Relaxed structures: ScInN2

In ScInN2, a fraction x of the Sc atoms was replaced by Al. Every composition used one cell of 12 atoms with 3 of these sites, and the atoms and the lattice relaxed.

ScAl2In3N6 (P2/m), unstable to distortion according to a learned potential, relaxed in PBEsol (VASP):
{"group": "P2/m", "cell": {"a": 5.454, "b": 3.151, "c": 7.711, "beta": 90.16}, "sites": [["Al", "2m", 0.337, 0, 0.3347], ["In", "1a", 0, 0, 0], ["In", "2n", 0.1686, 0.5, 0.6646], ["N", "1c", 0, 0, 0.5], ["N", "1h", 0.5, 0.5, 0.5], ["N", "2m", 0.3539, 0, 0.8313], ["N", "2n", 0.1873, 0.5, 0.1839], ["Sc", "1e", 0.5, 0.5, 0]]}

AlInN2 (P2/m), unstable to distortion according to a learned potential, relaxed in r2SCAN (VASP):
{"group": "P2/m", "cell": {"a": 5.427, "b": 3.08, "c": 7.564, "beta": 90.09}, "sites": [["Al", "1e", 0.5, 0.5, 0], ["Al", "2m", 0.3431, 0, 0.672], ["In", "1a", 0, 0, 0], ["In", "2n", 0.1689, 0.5, 0.3332], ["N", "1c", 0, 0, 0.5], ["N", "1h", 0.5, 0.5, 0.5], ["N", "2m", 0.3608, 0, 0.1561], ["N", "2n", 0.2031, 0.5, 0.8242]]}

AlInN2 (P2/m), unstable to distortion according to a learned potential, relaxed in PBEsol (VASP):
{"group": "P2/m", "cell": {"a": 5.416, "b": 3.08, "c": 7.562, "beta": 90.13}, "sites": [["Al", "1e", 0.5, 0.5, 0], ["Al", "2m", 0.3416, 0, 0.6704], ["In", "1a", 0, 0, 0], ["In", "2n", 0.1688, 0.5, 0.3322], ["N", "1c", 0, 0, 0.5], ["N", "1h", 0.5, 0.5, 0.5], ["N", "2m", 0.361, 0, 0.1561], ["N", "2n", 0.2027, 0.5, 0.824]]}
